Computed properties of Ta6CN5 (P-6m2)

This crystal was derived from Nb6CN5 (P-6m2; itself made from NbN by substitution) by replacing Nb by Ta.

r2SCAN: meta-GGA DFT, gave the structure
HSE06: hybrid DFT, relaxed for itself

Computing times, on virtual CPUs of a shared AMD EPYC server
Method | k-points | One run
r2SCAN | 13×13×2 | 57 s on 1 CPU
r2SCAN+SOC | 13×13×2 | 2.6 min on 1 CPU
HSE06 | 12×12×2 | 59 s on 6 CPUs
One run is the wall time to compute the 12-atom cell from scratch, at fixed geometry with those k-points, plus any analysis of its bands, orbitals and charges, which differs between methods.

The formation energy's elemental references include diamond-cubic C. The resistivity is only the part that phonons cause in a perfect, ordered crystal, by the Boltzmann equation with harmonic phonons and no thermal expansion. In tests, half of 74 compounds measured 1.1 to 2 times r2SCAN's value, or 1.2 to 2.1 times PBEsol's, in part from their defects. A quarter measured more, carbides often several times as much, and a few about a third less than was computed. Spin-orbit coupling is left out, and can matter with Ta: in tests with Ta, W, Re, Ir and Pt, leaving it out put the resistivity 4 to 36% low. The mean over directions is the inverse of the mean conductivity, and is near a polycrystal's value. HSE06 tends to make a metal's bands too wide and its moments too large, so a GGA is often nearer to measurement.

data_Ta6CN5
_symmetry_space_group_name_H-M 'P-6m2'
_symmetry_Int_Tables_number 187
_cell_length_a 2.954
_cell_length_b 2.954
_cell_length_c 17.269
_cell_angle_alpha 90
_cell_angle_beta 90
_cell_angle_gamma 120
loop_
_atom_site_label
_atom_site_fract_x
_atom_site_fract_y
_atom_site_fract_z
C1 0.6667 0.3333 0
N1 0.6667 0.3333 0.1687
N2 0.6667 0.3333 0.3337
N3 0.6667 0.3333 0.5
Ta1 0 0 0.082
Ta2 0 0 0.2498
Ta3 0 0 0.4166

At 0 K, r2SCAN finds no imaginary vibration in a supercell of 600 atoms.

Property | Method and value
Formation energy (eV/atom) | r2SCAN gives −1.175, HSE06 gives −1.131
Volume per atom (Å³) | r2SCAN gives 10.87, HSE06 gives 10.78
Resistivity from phonons at 300 K (mean over directions), in μΩ cm | r2SCAN gives 24.4

It has no band gap in r2SCAN, and the states at the Fermi level are mainly Ta d. It has none in HSE06 either.